Crystal record: HfTiBS (P63mc)

This crystal was modelled from HfTiCS (P63mc) by replacing C by B.

r2SCAN: meta-GGA DFT (our DFT code), gave the structure
HSE06: hybrid DFT (our DFT code), relaxed for itself

Computing times, on virtual CPUs of a shared AMD EPYC server
Method | k-points | One run
r2SCAN (our DFT code) | 13×13×3 | 54 s on 1 CPU
r2SCAN+SOC (our DFT code) | 13×13×3 | 94 s on 1 CPU
mBEEF (VASP) | 13×13×3 | not given
HSE06 (our DFT code) | 11×11×3 | 46 s on 6 CPUs
HSEsol+SOC (our DFT code) | 11×11×3 | 2.1 min on 16 CPUs
PBEsol+DMFT (w2dynamics) | 16×16×4 | not given
One run is the wall time to compute the 8-atom cell from scratch, at fixed geometry with those k-points, plus any analysis of its bands, orbitals and charges, which differs between methods. DMFT's k-points and times are for primitive cells, which can have fewer atoms, and one run covers its bands and all the iterations of its loop.

The formation energy's elemental references include the S8 molecule. The resistivity is only the part that phonons cause in a perfect, ordered crystal, by the Boltzmann equation with harmonic phonons and no thermal expansion. In tests, half of 74 compounds measured 1.1 to 2 times r2SCAN's value, or 1.2 to 2.1 times PBEsol's, in part from their defects. A quarter measured more, carbides often several times as much, and a few about a third less than was computed. Spin-orbit coupling is left out, and can matter with Hf: in tests with Ta, W, Re, Ir and Pt, leaving it out put the resistivity 4 to 36% low. The mean over directions is the inverse of the mean conductivity, and is near a polycrystal's value. HSE06 tends to make a metal's bands too wide and its moments too large, so a GGA is often nearer to measurement.

The crystal is hexagonal (P63mc). Its primitive cell in POSCAR format:
HfTiBS
1.0
3.3869 0 0
-1.6935 2.9331 0
0 0 11.7554
B S Ti Hf
2 2 2 2
Direct
0 0 0.3941
0 0 0.8941
0.3333 0.6667 0.6554
0.6667 0.3333 0.1554
0.3333 0.6667 0.2967
0.6667 0.3333 0.7966
0.3333 0.6667 0.0051
0.6667 0.3333 0.5051

Property | Method and value
Formation energy (eV/atom) | r2SCAN gives −1.279, HSE06 gives −1.250
Volume per atom (Å³) | r2SCAN gives 14.60, HSE06 gives 14.45
Resistivity from phonons at 300 K (mean over directions), in μΩ cm | r2SCAN gives 26.2

It has no band gap in r2SCAN, and the states at the Fermi level are mainly Ti d and Hf d. It has none in HSE06 or HSEsol+SOC either. Dynamical mean-field theory (PBEsol+DMFT in w2dynamics; U = 3.7 eV and J = 0.57 eV on Ti d; a static U of 3 eV on S p) describes the paramagnet at 600 K. Such results depend on U and J, and some true Mott insulators stay metals. The paramagnet is a Fermi liquid. It has a mass enhancement of 1.1 and no large unscreened d moment.

At 0 K, r2SCAN finds no imaginary vibration in a supercell of 400 atoms.